CoAuSn4 (R-3m)

The starting structure is that of PtAl2 (Fm-3m), with Pt replaced by equal parts of Co and Au and Al replaced by Sn in one ordered arrangement.

r2SCAN: meta-GGA DFT (our DFT code), gave the structure
PBEsol: plane-wave DFT (our DFT code), relaxed for itself
SevenNet-0: machine-learned potential, relaxed for itself

Computing times, on virtual CPUs of a shared AMD EPYC server
Method | k-points | One run
r2SCAN (our DFT code) | 9×9×9 | 80 s on 1 CPU
r2SCAN (VASP) | 9×9×9 | not given
PBEsol (our DFT code) | 9×9×9 | 50 s on 1 CPU
r2SCAN (our DFT code, second run) | 9×9×9 | 45 s on 1 CPU
HSE06 (our DFT code) | 9×9×9 | 90 s on 12 CPUs
HSEsol (our DFT code) | 9×9×9 | 57 s on 12 CPUs
SevenNet-0 | n/a | under 1 s on 1 CPU
One run is the wall time to compute the 6-atom cell from scratch, at fixed geometry with those k-points, plus any analysis of its bands, orbitals and charges, which differs between methods.

The properties listed below are for a state with no moment on Co. The density of states is a broadened average over interpolated bands, and can be 20% or more from the value at the Fermi level itself.

The crystal is trigonal (R-3m). Its primitive cell in extended XYZ format, in Å:
6
Lattice="-4.4872 0 0 2.2436 -3.8861 0 2.2436 1.2954 7.6109" pbc="T T T"
Co 2.244 -1.295 3.805
Sn -2.244 -1.295 1.173
Sn 0 0 2.997
Sn 0 -2.591 4.614
Sn 2.244 -1.295 6.438
Au 0 0 0

At 0 K, PBEsol finds no imaginary vibration at the zone centre.

Property | Method and value
Formation energy (eV/atom) | r2SCAN gives 0.000, PBEsol gives −0.145, SevenNet-0 gives −0.145
Volume per atom (Å³) | r2SCAN gives 22.12, PBEsol gives 21.78, SevenNet-0 gives 22.92
Bulk modulus (GPa) | PBEsol gives 90, SevenNet-0 gives 72
Density of states at E_F (states/eV per atom) | r2SCAN gives 0.40, PBEsol gives 0.43
Shear modulus (GPa) | PBEsol gives 26, SevenNet-0 gives 14
Debye temperature from elasticity (K) | PBEsol gives 200, SevenNet-0 gives 150
Highest phonon at Γ (cm⁻¹) | PBEsol gives 187, SevenNet-0 gives 146

It has no band gap in r2SCAN, and the states at the Fermi level are mainly Sn p and Co d. It has none in HSE06 or HSEsol either.